Relaxed structures: MgZnO2

A uniaxial stress strained MgZnO2 along [1-100]. Positive strain is tensile. Indices refer to the conventional cell of the ordered crystal (R-3m). On the cubic axes of the simpler crystal in which Mg and Zn aren't told apart, [1-100] is of the type <211>. The atoms and the rest of the lattice relaxed, so that the only stress is the imposed one.

MgZnO2 (R-3m), -2% uniaxial strain along [1-100], relaxed in PBEsol (VASP):
{"group": "C2/m", "cell": {"a": 5.104, "b": 3.028, "c": 5.17, "beta": 108.79}, "sites": [["Mg", "2a", 0, 0, 0], ["O", "4i", 0.2458, 0.5, 0.2425], ["Zn", "2d", 0, 0.5, 0.5]]}

MgZnO2 (R-3m), -1% uniaxial strain along [1-100], relaxed in PBEsol (VASP):
{"group": "C2/m", "cell": {"a": 5.156, "b": 3.017, "c": 5.171, "beta": 109.18}, "sites": [["Mg", "2a", 0, 0, 0], ["O", "4i", 0.2467, 0.5, 0.2427], ["Zn", "2d", 0, 0.5, 0.5]]}

MgZnO2 (R-3m), +1% uniaxial strain along [1-100], relaxed in PBEsol (VASP):
{"group": "C2/m", "cell": {"a": 5.261, "b": 2.998, "c": 5.178, "beta": 110.08}, "sites": [["Mg", "2a", 0, 0, 0], ["O", "4i", 0.2487, 0.5, 0.243], ["Zn", "2d", 0, 0.5, 0.5]]}

MgZnO2 (R-3m), +2% uniaxial strain along [1-100], relaxed in PBEsol (VASP):
{"group": "C2/m", "cell": {"a": 5.313, "b": 2.989, "c": 5.185, "beta": 110.58}, "sites": [["Mg", "2a", 0, 0, 0], ["O", "4i", 0.2497, 0.5, 0.2431], ["Zn", "2d", 0, 0.5, 0.5]]}

MgZnO2 (R-3m), +2% uniaxial strain along [1-100], other dimensions held, relaxed in PBEsol (VASP):
{"group": "C2/m", "cell": {"a": 5.313, "b": 3.007, "c": 5.185, "beta": 109.97}, "sites": [["Mg", "2a", 0, 0, 0], ["O", "4i", 0.2485, 0.5, 0.2433], ["Zn", "2d", 0, 0.5, 0.5]]}
